Relaxed structures: TiPd12Sn3

One point defect at a time was put into TiPd12Sn3: Pd vacancy (site 5 of 5); Sn-on-Pd antisite (site 5 of 5); Pd-on-Sn antisite (site 2 of 2). The perfect cell has 32 atoms. Its lattice was held, and the atoms relaxed.

TiPd12Sn3 (P4/mmm), relaxed in r2SCAN:
{"group": "P4/mmm", "cell": {"a": 3.976, "c": 15.888}, "sites": [["Pd", "1c", 0.5, 0.5, 0], ["Pd", "1d", 0.5, 0.5, 0.5], ["Pd", "2h", 0.5, 0.5, 0.2459], ["Pd", "4i", 0, 0.5, 0.1179], ["Pd", "4i", 0, 0.5, 0.373], ["Sn", "1b", 0, 0, 0.5], ["Sn", "2g", 0, 0, 0.2473], ["Ti", "1a", 0, 0, 0]]}

TiPd12Sn3 (P4/mmm), relaxed in PBEsol:
{"group": "P4/mmm", "cell": {"a": 3.948, "c": 15.785}, "sites": [["Pd", "1c", 0.5, 0.5, 0], ["Pd", "1d", 0.5, 0.5, 0.5], ["Pd", "2h", 0.5, 0.5, 0.2461], ["Pd", "4i", 0, 0.5, 0.1181], ["Pd", "4i", 0, 0.5, 0.3731], ["Sn", "1b", 0, 0, 0.5], ["Sn", "2g", 0, 0, 0.2472], ["Ti", "1a", 0, 0, 0]]}

A neutral Pd vacancy (site 5 of 5) in TiPd12Sn3 (P4/mmm), 32-atom cell, relaxed in r2SCAN:
31
Lattice="-3.9761 3.9761 0 -3.9761 -3.9761 0 3.9761 0 15.8883" pbc="T T T"
Ti -3.976 -0.002 0.01
Ti 0 0.002 0.01
Pd -5.952 1.988 0.015
Pd -2 1.988 0.015
Pd -3.976 -1.988 1.88
Pd -5.964 0 1.902
Pd -1.988 0 1.902
Pd -3.976 1.988 1.909
Pd -2.052 -1.988 3.941
Pd -1.924 1.988 3.941
Sn -3.976 -0.002 3.965
Sn 0 0.002 3.965
Pd -5.964 0 5.926
Pd -1.988 0 5.926
Pd -3.976 1.988 5.928
Pd -2.062 -1.988 7.909
Sn -3.976 0.007 7.904
Sn 0 -0.007 7.904
Pd -1.914 1.988 7.909
Pd 0 -1.988 9.914
Pd -1.988 0 9.932
Pd 1.988 0 9.932
Pd 0 1.988 9.961
Sn -3.976 -0.008 11.946
Sn 0 0.008 11.946
Pd -1.967 -1.988 11.971
Pd -2.009 1.988 11.971
Pd 0 -1.988 14.029
Pd -1.988 0 14.019
Pd 1.988 0 14.019
Pd 0 1.988 14.007

A neutral Pd vacancy (site 5 of 5) in TiPd12Sn3 (P4/mmm), 32-atom cell, relaxed in PBEsol:
31
Lattice="-3.9478 3.9478 0 -3.9478 -3.9478 0 3.9478 0 15.7852" pbc="T T T"
Pd -1.971 -1.974 0.014
Ti -3.948 0 0.01
Ti 0 0 0.01
Pd -1.977 1.974 0.014
Pd -3.948 -1.974 1.879
Pd -5.922 0 1.891
Pd -1.974 0 1.891
Pd -3.948 1.974 1.889
Pd -2.016 -1.974 3.913
Sn -3.948 -0.015 3.94
Sn 0 0.015 3.94
Pd -1.932 1.974 3.913
Pd -5.922 0 5.888
Pd -1.974 0 5.888
Pd -3.948 1.974 5.89
Pd -2.024 -1.974 7.863
Sn -3.948 -0.008 7.85
Sn 0 0.008 7.85
Pd -1.924 1.974 7.863
Pd 0 -1.974 9.86
Pd -1.974 0 9.868
Pd 1.974 0 9.868
Pd 0 1.974 9.885
Pd -1.965 -1.974 11.89
Sn -3.948 -0.003 11.872
Sn 0 0.003 11.872
Pd -1.983 1.974 11.89
Pd 0 -1.974 13.928
Pd -1.974 0 13.925
Pd 1.974 0 13.925
Pd 0 1.974 13.922

A neutral Sn-on-Pd antisite (site 5 of 5) in TiPd12Sn3 (P4/mmm), 32-atom cell, relaxed in r2SCAN:
32
Lattice="-3.9761 3.9761 0 -3.9761 -3.9761 0 3.9761 0 15.8883" pbc="T T T"
Pd -3.976 -1.988 1.827
Pd -5.964 0 1.845
Pd -1.988 0 1.845
Pd -3.976 1.988 1.769
Sn 0 -0.192 3.772
Sn -3.976 0.192 3.772
Pd -2.13 -1.988 3.913
Pd -1.846 1.988 3.913
Sn -3.976 -1.988 5.93
Pd -5.964 0 5.924
Pd -1.988 0 5.924
Pd -3.976 1.988 5.937
Pd -2.121 -1.988 7.943
Pd -1.855 1.988 7.943
Sn 0 -0.178 8.1
Sn -3.976 0.178 8.1
Pd -1.988 0 9.993
Pd 1.988 0 9.993
Pd 0 1.988 10.013
Pd 0 -1.988 10.069
Pd -1.995 -1.988 12.001
Sn -3.976 -0.03 12.004
Sn 0 0.03 12.004
Pd -1.981 1.988 12.001
Pd 0 -1.988 13.986
Pd -1.988 0 14.009
Pd 1.988 0 14.009
Pd 0 1.988 14.038
Ti 0 -3.926 15.845
Ti 0 -0.05 15.845
Pd -1.968 -1.988 15.861
Pd 1.968 -1.988 15.861

A neutral Sn-on-Pd antisite (site 5 of 5) in TiPd12Sn3 (P4/mmm), 32-atom cell, relaxed in PBEsol:
32
Lattice="-3.9478 3.9478 0 -3.9478 -3.9478 0 3.9478 0 15.7852" pbc="T T T"
Pd -3.948 -1.974 1.824
Pd -5.922 0 1.833
Pd -1.974 0 1.833
Pd -3.948 1.974 1.758
Sn 0 -0.182 3.748
Sn -3.948 0.182 3.748
Pd -2.103 -1.974 3.885
Pd -1.845 1.974 3.885
Sn -3.948 -1.974 5.891
Pd -5.922 0 5.887
Pd -1.974 0 5.887
Pd -3.948 1.974 5.897
Pd -2.097 -1.974 7.896
Pd -1.851 1.974 7.896
Sn 0 -0.172 8.043
Sn -3.948 0.172 8.043
Pd -1.974 0 9.93
Pd 1.974 0 9.93
Pd 0 1.974 9.94
Pd 0 -1.974 10.004
Pd -1.983 -1.974 11.921
Sn -3.948 -0.028 11.927
Sn 0 0.028 11.927
Pd -1.965 1.974 11.921
Pd 0 -1.974 13.895
Pd -1.974 0 13.917
Pd 1.974 0 13.917
Pd 0 1.974 13.945
Ti 0 -3.902 15.743
Ti 0 -0.045 15.743
Pd -1.952 -1.974 15.759
Pd 1.952 -1.974 15.759

A neutral Pd-on-Sn antisite (site 2 of 2) in TiPd12Sn3 (P4/mmm), 32-atom cell, relaxed in r2SCAN:
{"group": "I4mm", "cell": {"a": 5.623, "c": 31.777}, "sites": [["Pd", "2a", 0, 0, 0.1228], ["Pd", "4b", 0, 0.5, 0.0001], ["Pd", "4b", 0, 0.5, 0.1229], ["Pd", "4b", 0, 0.5, 0.2504], ["Pd", "4b", 0, 0.5, 0.3774], ["Pd", "8c", 0.2488, 0.2488, 0.1863], ["Pd", "8c", 0.2491, 0.2491, 0.0592], ["Pd", "8c", 0.2493, 0.2493, 0.8134], ["Pd", "8c", 0.25, 0.25, 0.9412], ["Sn", "2a", 0, 0, 0.2488], ["Sn", "2a", 0, 0, 0.3756], ["Sn", "2a", 0, 0, 0.6243], ["Sn", "2a", 0, 0, 0.7476], ["Sn", "2a", 0, 0, 0.8761], ["Ti", "2a", 0, 0, 0.0009], ["Ti", "2a", 0, 0, 0.5021]]}

A neutral Pd-on-Sn antisite (site 2 of 2) in TiPd12Sn3 (P4/mmm), 32-atom cell, relaxed in PBEsol:
{"group": "I4mm", "cell": {"a": 5.583, "c": 31.57}, "sites": [["Pd", "2a", 0, 0, 0.1229], ["Pd", "4b", 0, 0.5, 0.0002], ["Pd", "4b", 0, 0.5, 0.1229], ["Pd", "4b", 0, 0.5, 0.2503], ["Pd", "4b", 0, 0.5, 0.3773], ["Pd", "8c", 0.2484, 0.2484, 0.1861], ["Pd", "8c", 0.2487, 0.2487, 0.0594], ["Pd", "8c", 0.2493, 0.2493, 0.8133], ["Pd", "8c", 0.2499, 0.2499, 0.9412], ["Sn", "2a", 0, 0, 0.249], ["Sn", "2a", 0, 0, 0.3759], ["Sn", "2a", 0, 0, 0.624], ["Sn", "2a", 0, 0, 0.7476], ["Sn", "2a", 0, 0, 0.8763], ["Ti", "2a", 0, 0, 0.001], ["Ti", "2a", 0, 0, 0.502]]}
